Relaxed structures: MoAl5

In MoAl5, one Mo atom in 6 was replaced by Ti, Ag or Cd. All runs used one cell of 36 atoms, in which the atoms and the lattice relaxed.

MoAl5 (P6322), relaxed in r2SCAN+D3(BJ):
{"group": "P6_322", "cell": {"a": 4.849, "c": 8.785}, "sites": [["Al", "2b", 0, 0, 0.25], ["Al", "2d", "1/3", "2/3", 0.75], ["Al", "6g", 0, 0.3367, 0.5], ["Mo", "2c", "1/3", "2/3", 0.25]]}

Ti substituting for Mo in MoAl5 (P6322), 1 in 6, relaxed in r2SCAN:
{"group": "P321", "cell": {"a": 8.451, "c": 8.875}, "sites": [["Al", "1a", 0, 0, 0], ["Al", "2d", "1/3", "2/3", 0.0021], ["Al", "3e", 0, 0.3327, 0], ["Al", "3f", 0, 0.3358, 0.5], ["Al", "3f", 0, 0.6656, 0.5], ["Al", "6g", 0.1082, 0.8858, 0.7505], ["Al", "6g", 0.1133, 0.5578, 0.7515], ["Al", "6g", 0.22, 0.7775, 0.252], ["Mo", "2d", "1/3", "2/3", 0.5006], ["Mo", "3e", 0, 0.6657, 0], ["Ti", "1b", 0, 0, 0.5]]}

Ti substituting for Mo in MoAl5 (P6322), 1 in 6, relaxed in PBEsol:
{"group": "P321", "cell": {"a": 8.46, "c": 8.868}, "sites": [["Al", "1b", 0, 0, 0.5], ["Al", "2d", "1/3", "2/3", 0.498], ["Al", "3e", 0, 0.3344, 0], ["Al", "3e", 0, 0.6641, 0], ["Al", "3f", 0, 0.6673, 0.5], ["Al", "6g", 0.1075, 0.222, 0.7496], ["Al", "6g", 0.1136, 0.5552, 0.7484], ["Al", "6g", 0.2197, 0.443, 0.2482], ["Mo", "2d", "1/3", "2/3", 0.9995], ["Mo", "3f", 0, 0.3344, 0.5], ["Ti", "1a", 0, 0, 0]]}

Ti substituting for Mo in MoAl5 (P6322), 1 in 6, relaxed in HSE06:
{"group": "P321", "cell": {"a": 8.463, "c": 8.872}, "sites": [["Al", "1b", 0, 0, 0.5], ["Al", "2d", "1/3", "2/3", 0.4979], ["Al", "3e", 0, 0.334, 0], ["Al", "3e", 0, 0.6639, 0], ["Al", "3f", 0, 0.6674, 0.5], ["Al", "6g", 0.1073, 0.2223, 0.7495], ["Al", "6g", 0.1137, 0.5554, 0.7484], ["Al", "6g", 0.2196, 0.4424, 0.2477], ["Mo", "2d", "1/3", "2/3", 0.9995], ["Mo", "3f", 0, 0.3346, 0.5], ["Ti", "1a", 0, 0, 0]]}

Ag substituting for Mo in MoAl5 (P6322), 1 in 6, relaxed in r2SCAN:
{"group": "P321", "cell": {"a": 8.44, "c": 8.936}, "sites": [["Ag", "1b", 0, 0, 0.5], ["Al", "1a", 0, 0, 0], ["Al", "2d", "1/3", "2/3", 0.0024], ["Al", "3e", 0, 0.3331, 0], ["Al", "3f", 0, 0.3404, 0.5], ["Al", "3f", 0, 0.6614, 0.5], ["Al", "6g", 0.1058, 0.885, 0.7562], ["Al", "6g", 0.1142, 0.5599, 0.7523], ["Al", "6g", 0.2187, 0.7749, 0.2512], ["Mo", "2d", "1/3", "2/3", 0.5015], ["Mo", "3e", 0, 0.6622, 0]]}

Ag substituting for Mo in MoAl5 (P6322), 1 in 6, relaxed in PBEsol:
{"group": "P321", "cell": {"a": 8.449, "c": 8.931}, "sites": [["Ag", "1a", 0, 0, 0], ["Al", "1b", 0, 0, 0.5], ["Al", "2d", "1/3", "2/3", 0.4973], ["Al", "3e", 0, 0.3385, 0], ["Al", "3e", 0, 0.6592, 0], ["Al", "3f", 0, 0.6666, 0.5], ["Al", "6g", 0.1057, 0.2208, 0.7437], ["Al", "6g", 0.1146, 0.5536, 0.7476], ["Al", "6g", 0.218, 0.444, 0.2487], ["Mo", "2d", "1/3", "2/3", 0.9985], ["Mo", "3f", 0, 0.3379, 0.5]]}

Ag substituting for Mo in MoAl5 (P6322), 1 in 6, relaxed in HSE06:
{"group": "P321", "cell": {"a": 8.461, "c": 8.933}, "sites": [["Ag", "1b", 0, 0, 0.5], ["Al", "1a", 0, 0, 0], ["Al", "2d", "1/3", "2/3", 0.0032], ["Al", "3e", 0, 0.3334, 0], ["Al", "3f", 0, 0.3425, 0.5], ["Al", "3f", 0, 0.6617, 0.5], ["Al", "6g", 0.1051, 0.8843, 0.7572], ["Al", "6g", 0.1152, 0.5616, 0.7526], ["Al", "6g", 0.2175, 0.774, 0.2518], ["Mo", "2d", "1/3", "2/3", 0.5017], ["Mo", "3e", 0, 0.6612, 0]]}

Cd substituting for Mo in MoAl5 (P6322), 1 in 6, relaxed in r2SCAN:
{"group": "P321", "cell": {"a": 8.466, "c": 8.965}, "sites": [["Al", "1b", 0, 0, 0.5], ["Al", "2d", "1/3", "2/3", 0.4964], ["Al", "3e", 0, 0.3407, 0], ["Al", "3e", 0, 0.6562, 0], ["Al", "3f", 0, 0.6658, 0.5], ["Al", "6g", 0.1072, 0.2235, 0.7414], ["Al", "6g", 0.1148, 0.5544, 0.7465], ["Al", "6g", 0.2185, 0.4431, 0.2486], ["Cd", "1a", 0, 0, 0], ["Mo", "2d", "1/3", "2/3", 0.9976], ["Mo", "3f", 0, 0.3372, 0.5]]}

Cd substituting for Mo in MoAl5 (P6322), 1 in 6, relaxed in PBEsol:
{"group": "P321", "cell": {"a": 8.477, "c": 8.96}, "sites": [["Al", "1a", 0, 0, 0], ["Al", "2d", "1/3", "2/3", 0.0039], ["Al", "3e", 0, 0.3343, 0], ["Al", "3f", 0, 0.3443, 0.5], ["Al", "3f", 0, 0.6594, 0.5], ["Al", "6g", 0.107, 0.8835, 0.7587], ["Al", "6g", 0.1153, 0.5614, 0.7536], ["Al", "6g", 0.2179, 0.7746, 0.2516], ["Cd", "1b", 0, 0, 0.5], ["Mo", "2d", "1/3", "2/3", 0.5024], ["Mo", "3e", 0, 0.6625, 0]]}

Cd substituting for Mo in MoAl5 (P6322), 1 in 6, relaxed in r2SCAN+D3(BJ):
{"group": "P321", "cell": {"a": 8.418, "c": 8.927}, "sites": [["Al", "1a", 0, 0, 0], ["Al", "2d", "1/3", "2/3", 0.0034], ["Al", "3e", 0, 0.334, 0], ["Al", "3f", 0, 0.3432, 0.5], ["Al", "3f", 0, 0.6594, 0.5], ["Al", "6g", 0.1073, 0.8839, 0.7584], ["Al", "6g", 0.1145, 0.5599, 0.7533], ["Al", "6g", 0.2187, 0.7757, 0.2513], ["Cd", "1b", 0, 0, 0.5], ["Mo", "2d", "1/3", "2/3", 0.5023], ["Mo", "3e", 0, 0.6628, 0]]}

Cd substituting for Mo in MoAl5 (P6322), 1 in 6, relaxed in HSE06:
{"group": "P321", "cell": {"a": 8.489, "c": 8.963}, "sites": [["Al", "1b", 0, 0, 0.5], ["Al", "2d", "1/3", "2/3", 0.4957], ["Al", "3e", 0, 0.3404, 0], ["Al", "3e", 0, 0.6541, 0], ["Al", "3f", 0, 0.6657, 0.5], ["Al", "6g", 0.1064, 0.2236, 0.7405], ["Al", "6g", 0.1159, 0.5539, 0.7461], ["Al", "6g", 0.2174, 0.4429, 0.248], ["Cd", "1a", 0, 0, 0], ["Mo", "2d", "1/3", "2/3", 0.9973], ["Mo", "3f", 0, 0.3382, 0.5]]}
